Relaxed structures: Li3Al2

The amount of Zn in Li3Al2 was varied, by putting it in place of one Al atom in cells of 35, 20 and 10 atoms. In each cell the atoms and the lattice relaxed.

Zn substituting for Al in Li3Al2 (R-3m), 7.14% Zn, relaxed in PBEsol (VASP):
{"group": "R3", "cell": {"a": 11.703, "c": 13.956}, "sites": [["Al", "3a", 0, 0, 0.1972], ["Al", "9b", 0.0463, 0.2332, 0.8616], ["Al", "9b", 0.0483, 0.2392, 0.4681], ["Al", "9b", 0.1425, 0.7152, 0.8023], ["Al", "9b", 0.1437, 0.7147, 0.199], ["Li", "3a", 0, 0, 0.4038], ["Li", "3a", 0, 0, 0.601], ["Li", "3a", 0, 0, 0.9983], ["Li", "9b", 0.0442, 0.2373, 0.2625], ["Li", "9b", 0.048, 0.2411, 0.6649], ["Li", "9b", 0.0487, 0.2376, 0.069], ["Li", "9b", 0.1398, 0.7099, 0.001], ["Li", "9b", 0.1418, 0.7139, 0.5972], ["Li", "9b", 0.149, 0.7126, 0.4051], ["Zn", "3a", 0, 0, 0.8077]]}

Zn substituting for Al in Li3Al2 (R-3m), 12.5% Zn, relaxed in PBEsol (VASP):
{"group": "R3m", "cell": {"a": 8.842, "c": 13.92}, "sites": [["Al", "3a", 0, 0, 0.1977], ["Al", "9b", 0.167, 0.3341, 0.1356], ["Al", "9b", 0.1694, 0.3388, 0.5287], ["Li", "3a", 0, 0, 0.4046], ["Li", "3a", 0, 0, 0.5989], ["Li", "3a", 0, 0, 0.9995], ["Li", "9b", 0.0007, 0.5003, 0.5966], ["Li", "9b", 0.0049, 0.5025, 0.9988], ["Li", "9b", 0.0097, 0.5048, 0.4041], ["Zn", "3a", 0, 0, 0.8081]]}

Zn substituting for Al in Li3Al2 (R-3m), 25% Zn, relaxed in PBEsol (VASP):
10
Lattice="-4.3984 0 0 2.1992 -3.8091 0 -2.1992 -1.2697 9.2634" pbc="T T T"
Li -2.199 -3.809 0.008
Li -2.199 -1.27 0.975
Al 0 -2.539 1.984
Zn -2.199 -3.809 2.663
Li -2.199 -1.27 3.593
Li -4.398 -2.539 4.686
Li -2.199 -3.809 5.554
Al -2.199 -1.27 6.502
Al -4.398 -2.539 7.398
Li -2.199 -3.809 8.321
